Triclinic Mg4Cd2TeSe5 from first principles

Mg4Cd2TeSe5 was built from CdTe (P63mc) by replacing 66.7% of the Cd by Hg in an ordered pattern, then replacing Hg by Mg, then replacing 83.3% of the Te by Se in an ordered pattern.

How was it computed?
Our DFT code relaxed the cell in r2SCAN, with our DFT code's soft PAW datasets, plane waves to 500 eV, Gaussian smearing of 0.02 eV. That geometry also served for the hybrid HSE06 (our DFT code).

Computing times, on virtual CPUs of a shared AMD EPYC server
Method | k-points | One run
r2SCAN (our DFT code) | 4×4×4 | 3.1 min on 1 CPU
mTASK (VASP) | 4×4×4 | not given
HSE06 (our DFT code) | 2×2×2 | 73 s on 1 CPU
DD-r2SCANH (VASP) | 2×2×2 | not given
One run is the wall time to compute the 12-atom cell from scratch, at fixed geometry with those k-points, plus any analysis of its bands, orbitals and charges, which differs between methods. One run of DD-r2SCANH (VASP) leaves out the run for its permittivity.

Spin-orbit coupling is left out of the properties listed below, though the crystal holds Te.

Where are the atoms?
data_Mg4Cd2TeSe5
_symmetry_space_group_name_H-M 'P1'
_symmetry_Int_Tables_number 1
_cell_length_a 7.012
_cell_length_b 7.459
_cell_length_c 7.471
_cell_angle_alpha 60.06
_cell_angle_beta 89.96
_cell_angle_gamma 89.91
loop_
_atom_site_label
_atom_site_fract_x
_atom_site_fract_y
_atom_site_fract_z
Mg1 0.9939 0.6693 0.9806
Cd1 0.9964 0.0122 0.3363
Mg2 0.9939 0.3136 0.6844
Mg3 0.4979 0.0009 0.6682
Cd2 0.4976 0.3362 0.9976
Mg4 0.5284 0.666 0.3328
Se1 0.6269 0.6758 0.9932
Se2 0.616 0.9992 0.3407
Se3 0.6269 0.3281 0.6645
Se4 0.1292 0.9993 0.6752
Se5 0.117 0.3404 0.9927
Te1 0.1301 0.6588 0.3338

What is known of its stability?
At 0 K, r2SCAN finds no imaginary vibration at the zone centre. Its r2SCAN energy of mixing from Mg2CdTe3 and Mg2CdSe3 in the Cmc21 structure is +9 meV/atom.

What does the calculation predict?
Band gap (eV): r2SCAN gives 2.39, HSE06 gives 2.74
Formation energy (eV/atom): r2SCAN gives −1.169
Volume per atom (Å³): r2SCAN gives 28.22
Mean static permittivity: r2SCAN gives 7.8

In r2SCAN the gap is direct in this ordered cell; the valence edge is mainly Se p and Te p; the conduction edge is mainly Mg s, Cd s and Se s. mTASK in the program VASP disagrees on the band gap, giving 4.05 eV. The hybrid DD-r2SCANH in the program VASP disagrees on the band gap, giving 3.47 eV.